Relaxed structures: WO3

In WO3, every O atom was replaced by S or Se. Each began in the structure of WO3, and the atoms and the lattice relaxed within its symmetry.

WO3 (Cmcm), relaxed in PBEsol (VASP):
{"group": "Cmcm", "cell": {"a": 5.45, "b": 5.464, "c": 7.506}, "sites": [["O", "4b", 0, 0.5, 0], ["O", "8g", 0.2493, 0.2324, 0.75], ["W", "4c", 0, 0.4471, 0.75]]}

WS3 (Cmcm), unstable to distortion according to a learned potential, relaxed in PBEsol (VASP):
{"group": "Cmcm", "cell": {"a": 6.589, "b": 6.966, "c": 8.951}, "sites": [["S", "4b", 0, 0.5, 0], ["S", "8g", 0.2357, 0.2661, 0.25], ["W", "4c", 0, 0.4192, 0.75]]}
